Relaxed structures: MnFe3PdNi

Superlattices of MnFe3PdNi and CoFe3PdNi were built with (001) interfaces. Each has n planes of Mn and then n of Co, and n was varied. Indices refer to the conventional cell of the ordered crystal (Pm). Each stands free: its atoms and lattice relaxed, so the two kinds of layer share one in-plane lattice. The two pure crystals are given unstrained, in the same structure.

MnFe3PdNi (Pm), spin-polarized, relaxed in PBEsol (doubtful):
{"group": "Pm", "cell": {"a": 4.438, "b": 2.531, "c": 6.19, "beta": 91.3}, "sites": [["Fe", "1a", 0.3384, 0, 0.3227], ["Fe", "1a", 0.6683, 0, 0.6657], ["Fe", "1a", 0.9921, 0, 0.0114], ["Mn", "1b", 0.5052, 0.5, 0.0029], ["Ni", "1b", 0.8274, 0.5, 0.3297], ["Pd", "1b", 0.1685, 0.5, 0.6677]]}

MnCoFe6Pd2Ni2 (Pm), 2 + 2 superlattice, spin-polarized, relaxed in PBEsol (doubtful):
{"group": "Pm", "cell": {"a": 4.423, "b": 2.546, "c": 24.775, "beta": 90.25}, "sites": [["Co", "1b", 0.4923, 0.5, 0.0001], ["Co", "1b", 0.5162, 0.5, 0.2506], ["Fe", "1a", 0.0022, 0, 0.5029], ["Fe", "1a", 0.008, 0, 0.2531], ["Fe", "1a", 0.3219, 0, 0.83], ["Fe", "1a", 0.3339, 0, 0.079], ["Fe", "1a", 0.3419, 0, 0.5808], ["Fe", "1a", 0.3545, 0, 0.33], ["Fe", "1a", 0.6541, 0, 0.9175], ["Fe", "1a", 0.6647, 0, 0.6662], ["Fe", "1a", 0.6728, 0, 0.1681], ["Fe", "1a", 0.6849, 0, 0.4169], ["Fe", "1a", 0.9811, 0, 0.7529], ["Fe", "1a", 0.9812, 0, 0.0028], ["Mn", "1b", 0.4945, 0.5, 0.7505], ["Mn", "1b", 0.5149, 0.5, 0.5008], ["Ni", "1b", 0.8109, 0.5, 0.8325], ["Ni", "1b", 0.8209, 0.5, 0.0836], ["Ni", "1b", 0.8313, 0.5, 0.5824], ["Ni", "1b", 0.8431, 0.5, 0.3334], ["Pd", "1b", 0.1527, 0.5, 0.916], ["Pd", "1b", 0.1644, 0.5, 0.667], ["Pd", "1b", 0.1724, 0.5, 0.1659], ["Pd", "1b", 0.1849, 0.5, 0.4169]]}
